Relaxed structures: CaNiO3

Films of CaNiO3 with (100) faces were cut to different thicknesses. Each has the bulk's composition, and bare surfaces. Indices refer to the conventional cell of the ordered crystal (I4/mcm). The in-plane lattice was held at the bulk's, and all atoms relaxed.

CaNiO3 (I4/mcm), spin-polarized, relaxed in PBEsol (doubtful):
{"group": "I4/mcm", "cell": {"a": 5.046, "c": 7.861}, "sites": [["Ca", "4b", 0, 0.5, 0.25], ["Ni", "4c", 0, 0, 0], ["O", "4a", 0, 0, 0.25], ["O", "8h", 0.1838, 0.3162, 0.5]]}

The (100) surface of CaNiO3 (I4/mcm), 5.0 Å film, spin-polarized, relaxed in r2SCAN:
20
Lattice="7.7421 0 0 0 5.1036 0 0 0 17.3741" pbc="T T F"
O 3.871 1.043 6.488
O 0 4.061 6.488
Ca 1.936 0 7.301
Ca 5.807 0 7.301
O 1.936 2.552 7.46
O 5.807 2.552 7.46
Ni 3.871 2.398 7.58
Ni 0 2.705 7.58
O 0 0.962 8.166
O 3.871 4.141 8.166
O 3.871 1.59 9.208
O 0 3.514 9.208
Ni 0 0.154 9.794
Ni 3.871 4.95 9.794
O 1.936 0 9.914
O 5.807 0 9.914
Ca 1.936 2.552 10.073
Ca 5.807 2.552 10.073
O 0 1.509 10.886
O 3.871 3.595 10.886

The (100) surface of CaNiO3 (I4/mcm), 5.0 Å film, spin-polarized, relaxed in PBEsol:
20
Lattice="7.8632 0 0 0 5.0451 0 0 0 17.3741" pbc="T T F"
O 3.932 1.072 6.487
O 0 3.973 6.487
Ca 1.966 0 7.309
Ca 5.897 0 7.309
Ni 3.932 2.367 7.611
Ni 0 2.678 7.611
O 1.966 2.523 7.655
O 5.897 2.523 7.655
O 0 0.922 8.106
O 3.932 4.123 8.106
O 3.932 1.6 9.268
O 0 3.445 9.268
O 1.966 0 9.719
O 5.897 0 9.719
Ni 0 0.155 9.763
Ni 3.932 4.89 9.763
Ca 1.966 2.523 10.065
Ca 5.897 2.523 10.065
O 0 1.451 10.887
O 3.932 3.594 10.887

The (100) surface of CaNiO3 (I4/mcm), 7.6 Å film, spin-polarized, relaxed in r2SCAN:
30
Lattice="7.7421 0 0 0 5.1036 0 0 0 19.896" pbc="T T F"
O 3.871 1.055 6.449
O 0 4.048 6.449
Ca 1.936 0 7.401
Ca 5.807 0 7.401
O 1.936 2.552 7.391
O 5.807 2.552 7.391
Ni 3.871 2.454 7.479
Ni 0 2.649 7.479
O 0 0.929 8.254
O 3.871 4.175 8.254
O 3.871 1.593 9.089
O 0 3.51 9.089
Ni 0 0 9.948
O 1.936 0 9.948
Ni 3.871 0 9.948
O 5.807 0 9.948
Ca 1.936 2.552 9.948
Ca 5.807 2.552 9.948
O 0 1.593 10.807
O 3.871 3.51 10.807
O 3.871 0.929 11.642
O 0 4.175 11.642
Ni 0 2.454 12.417
Ni 3.871 2.649 12.417
Ca 1.936 0 12.495
Ca 5.807 0 12.495
O 1.936 2.552 12.505
O 5.807 2.552 12.505
O 0 1.055 13.447
O 3.871 4.048 13.447

The (100) surface of CaNiO3 (I4/mcm), 7.6 Å film, spin-polarized, relaxed in PBEsol (doubtful):
30
Lattice="7.8632 0 0 0 5.0451 0 0 0 19.896" pbc="T T F"
O 3.932 1.048 6.497
O 0 3.997 6.497
Ca 1.966 0 7.37
Ca 5.897 0 7.37
O 1.966 2.523 7.467
O 5.897 2.523 7.467
Ni 3.932 2.398 7.576
Ni 0 2.648 7.576
O 0 0.908 8.262
O 3.932 4.137 8.262
O 3.932 1.621 9.164
O 0 3.425 9.164
Ni 0 0 9.948
O 1.966 0 9.948
Ni 3.932 0 9.948
O 5.897 0 9.948
Ca 1.966 2.523 9.948
Ca 5.897 2.523 9.948
O 0 1.621 10.732
O 3.932 3.425 10.732
O 3.932 0.908 11.634
O 0 4.137 11.634
Ni 0 2.398 12.32
Ni 3.932 2.648 12.32
O 1.966 2.523 12.429
O 5.897 2.523 12.429
Ca 1.966 0 12.526
Ca 5.897 0 12.526
O 0 1.048 13.399
O 3.932 3.997 13.399
